Relaxed structures: Al5As4Bi

In Al5As4Bi, a fraction x of the Bi atoms was replaced by P. Every composition used one cell of 20 atoms with 2 of these sites, and the atoms and the lattice relaxed.

Al10As8BiP (P-4), relaxed in PBEsol (VASP):
{"group": "P-4", "cell": {"a": 9.043, "c": 5.725}, "sites": [["Al", "2g", 0, 0.5, 0.2358], ["Al", "4h", 0.0965, 0.8063, 0.7452], ["Al", "4h", 0.2856, 0.3924, 0.7308], ["As", "4h", 0.0972, 0.2946, 0.9991], ["As", "4h", 0.1907, 0.6027, 0.4987], ["Bi", "1c", 0.5, 0.5, 0], ["P", "1b", 0, 0, 0.5]]}

Al10As8BiP (P-4), relaxed in r2SCAN (VASP):
{"group": "P-4", "cell": {"a": 9.04, "c": 5.721}, "sites": [["Al", "2g", 0, 0.5, 0.2373], ["Al", "4h", 0.0969, 0.8062, 0.7457], ["Al", "4h", 0.2856, 0.3927, 0.7314], ["As", "4h", 0.0968, 0.295, 0.999], ["As", "4h", 0.1913, 0.6029, 0.4987], ["Bi", "1c", 0.5, 0.5, 0], ["P", "1b", 0, 0, 0.5]]}
